Relaxed structures: PrB4

Films of PrB4 with (100) faces were cut to different thicknesses. Each has the bulk's composition, and bare surfaces. The in-plane lattice was held at the bulk's, and all atoms relaxed.

PrB4 (P4/mbm), spin-polarized, relaxed in PBEsol:
{"group": "P4/mbm", "cell": {"a": 7.113, "c": 4.037}, "sites": [["B", "4e", 0, 0, 0.2027], ["B", "4h", 0.0873, 0.4127, 0.5], ["B", "8j", 0.0387, 0.1765, 0.5], ["Pr", "4g", 0.1869, 0.6869, 0]]}

The (100) surface of PrB4 (P4/mbm), 3.6 Å film, spin-polarized, relaxed in PBEsol:
10
Lattice="7.1125 0 0 0 4.0366 0 0 0 15.6576" pbc="T T F"
Pr 4.987 0 6.556
B 6.738 2.018 6.657
B 1.222 2.018 7.394
B 2.875 2.018 7.474
B 0 0.81 7.829
B 0 3.227 7.829
B 4.237 2.018 8.183
B 5.89 2.018 8.263
B 0.374 2.018 9.001
Pr 2.126 0 9.101

The (100) surface of PrB4 (P4/mbm), 7.1 Å film, spin-polarized, relaxed in PBEsol:
20
Lattice="7.1125 0 0 0 4.0366 0 0 0 19.214" pbc="T T F"
Pr 4.941 0 6.543
B 6.722 2.018 6.574
B 1.251 2.018 7.425
B 2.909 2.018 7.513
B 0.018 0.817 7.751
B 0.018 3.22 7.751
B 5.882 2.018 8.133
B 4.229 2.018 8.497
B 0.276 2.018 9.022
Pr 2.204 0 9.143
Pr 5.76 0 10.071
B 3.832 2.018 10.192
B 0.673 2.018 10.717
B 2.326 2.018 11.081
B 3.575 0.817 11.463
B 3.575 3.22 11.463
B 6.465 2.018 11.701
B 4.807 2.018 11.789
B 3.165 2.018 12.64
Pr 1.385 0 12.671
